Relaxed structures: ZnCd3O4

In ZnCd3O4, one Zn atom in 4 was replaced by Li, Cu or Ga. All runs used one cell of 32 atoms, in which the atoms and the lattice relaxed.

Li substituting for Zn in ZnCd3O4 (P-43m), 1 in 4, relaxed in PBE:
{"group": "I-43m", "cell": {"a": 9.981}, "sites": [["Cd", "24g", 0.0007, 0.2483, 0.7517], ["Li", "2a", 0, 0, 0], ["O", "8c", 0.1187, 0.1187, 0.8813], ["O", "24g", 0.1152, 0.3837, 0.6163], ["Zn", "6b", 0, 0, 0.5]]}

Cu substituting for Zn in ZnCd3O4 (P-43m), 1 in 4, spin-polarized, relaxed in PBE:
{"group": "I-43m", "cell": {"a": 9.994}, "sites": [["Cd", "24g", 0.0001, 0.2499, 0.7501], ["Cu", "2a", 0, 0, 0], ["O", "8c", 0.1151, 0.1151, 0.8849], ["O", "24g", 0.1162, 0.1162, 0.3837], ["Zn", "6b", 0, 0, 0.5]]}

Ga substituting for Zn in ZnCd3O4 (P-43m), 1 in 4, relaxed in PBE:
{"group": "I-43m", "cell": {"a": 10.0}, "sites": [["Cd", "24g", 0.0006, 0.2507, 0.2507], ["Ga", "2a", 0, 0, 0], ["O", "8c", 0.1097, 0.1097, 0.8903], ["O", "24g", 0.1162, 0.1162, 0.3833], ["Zn", "6b", 0, 0, 0.5]]}
